Relaxed structures: V3Mo2Rh

One point defect at a time was put into V3Mo2Rh: V vacancy (next to 4 Mo, 4 Rh and 6 V); Mo vacancy. The perfect cell has 24 atoms. Its lattice was held, and the atoms relaxed.

V3Mo2Rh (P4/mmm), relaxed in PBEsol:
{"group": "P4/mmm", "cell": {"a": 3.026, "c": 9.05}, "sites": [["Mo", "2h", 0.5, 0.5, 0.1697], ["Rh", "1d", 0.5, 0.5, 0.5], ["V", "1a", 0, 0, 0], ["V", "2g", 0, 0, 0.3276]]}

V3Mo2Rh (P4/mmm), relaxed in r2SCAN+D3(BJ):
{"group": "P4/mmm", "cell": {"a": 3.028, "c": 9.072}, "sites": [["Mo", "2h", 0.5, 0.5, 0.1699], ["Rh", "1d", 0.5, 0.5, 0.5], ["V", "1a", 0, 0, 0], ["V", "2g", 0, 0, 0.3279]]}

A neutral V vacancy (next to 4 Mo, 4 Rh and 6 V) in V3Mo2Rh (P4/mmm), 24-atom cell, relaxed in r2SCAN:
{"group": "I4mm", "cell": {"a": 6.091, "c": 18.225}, "sites": [["Mo", "8c", 0.2473, 0.2473, 0.0868], ["Mo", "8c", 0.2497, 0.2497, 0.4161], ["Rh", "8c", 0.247, 0.247, 0.2507], ["V", "2a", 0, 0, 0.3309], ["V", "2a", 0, 0, 0.4981], ["V", "2a", 0, 0, 0.6596], ["V", "2a", 0, 0, 0.8308], ["V", "2a", 0, 0, 0.9993], ["V", "4b", 0, 0.5, 0.0015], ["V", "4b", 0, 0.5, 0.1654], ["V", "4b", 0, 0.5, 0.3345]]}

A neutral V vacancy (next to 4 Mo, 4 Rh and 6 V) in V3Mo2Rh (P4/mmm), 24-atom cell, relaxed in PBEsol:
{"group": "I4mm", "cell": {"a": 6.053, "c": 18.1}, "sites": [["Mo", "8c", 0.2468, 0.2468, 0.0868], ["Mo", "8c", 0.2498, 0.2498, 0.4161], ["Rh", "8c", 0.2447, 0.2447, 0.2503], ["V", "2a", 0, 0, 0.3326], ["V", "2a", 0, 0, 0.4988], ["V", "2a", 0, 0, 0.6603], ["V", "2a", 0, 0, 0.8298], ["V", "2a", 0, 0, 0.9989], ["V", "4b", 0, 0.5, 0.0016], ["V", "4b", 0, 0.5, 0.1654], ["V", "4b", 0, 0.5, 0.3346]]}

A neutral V vacancy (next to 4 Mo, 4 Rh and 6 V) in V3Mo2Rh (P4/mmm), 24-atom cell, relaxed in r2SCAN+D3(BJ):
{"group": "I4mm", "cell": {"a": 6.056, "c": 18.145}, "sites": [["Mo", "8c", 0.2469, 0.2469, 0.0869], ["Mo", "8c", 0.2497, 0.2497, 0.4161], ["Rh", "8c", 0.2465, 0.2465, 0.2505], ["V", "2a", 0, 0, 0.3311], ["V", "2a", 0, 0, 0.4982], ["V", "2a", 0, 0, 0.6598], ["V", "2a", 0, 0, 0.8307], ["V", "2a", 0, 0, 0.9993], ["V", "4b", 0, 0.5, 0.0016], ["V", "4b", 0, 0.5, 0.1655], ["V", "4b", 0, 0.5, 0.3344]]}

A neutral Mo vacancy in V3Mo2Rh (P4/mmm), 24-atom cell, relaxed in r2SCAN:
{"group": "I4mm", "cell": {"a": 6.091, "c": 18.225}, "sites": [["Mo", "2a", 0, 0, 0.1652], ["Mo", "2a", 0, 0, 0.6645], ["Mo", "2a", 0, 0, 0.8348], ["Mo", "4b", 0, 0.5, 0.1665], ["Mo", "4b", 0, 0.5, 0.336], ["Rh", "2a", 0, 0, 0.4962], ["Rh", "2a", 0, 0, 0.9975], ["Rh", "4b", 0, 0.5, 0.0011], ["V", "8c", 0.2462, 0.2462, 0.413], ["V", "8c", 0.2478, 0.2478, 0.2508], ["V", "8c", 0.2494, 0.2494, 0.5862]]}

A neutral Mo vacancy in V3Mo2Rh (P4/mmm), 24-atom cell, relaxed in PBEsol:
{"group": "I4mm", "cell": {"a": 6.053, "c": 18.1}, "sites": [["Mo", "2a", 0, 0, 0.1651], ["Mo", "2a", 0, 0, 0.6651], ["Mo", "2a", 0, 0, 0.8346], ["Mo", "4b", 0, 0.5, 0.1666], ["Mo", "4b", 0, 0.5, 0.3358], ["Rh", "2a", 0, 0, 0.497], ["Rh", "2a", 0, 0, 0.997], ["Rh", "4b", 0, 0.5, 0.001], ["V", "8c", 0.2459, 0.2459, 0.4128], ["V", "8c", 0.2481, 0.2481, 0.2507], ["V", "8c", 0.2497, 0.2497, 0.5864]]}

A neutral Mo vacancy in V3Mo2Rh (P4/mmm), 24-atom cell, relaxed in r2SCAN+D3(BJ):
{"group": "I4mm", "cell": {"a": 6.056, "c": 18.145}, "sites": [["Mo", "2a", 0, 0, 0.1653], ["Mo", "2a", 0, 0, 0.6646], ["Mo", "2a", 0, 0, 0.8348], ["Mo", "4b", 0, 0.5, 0.1665], ["Mo", "4b", 0, 0.5, 0.3359], ["Rh", "2a", 0, 0, 0.4964], ["Rh", "2a", 0, 0, 0.9977], ["Rh", "4b", 0, 0.5, 0.0009], ["V", "8c", 0.2459, 0.2459, 0.4128], ["V", "8c", 0.2474, 0.2474, 0.2509], ["V", "8c", 0.2494, 0.2494, 0.5862]]}
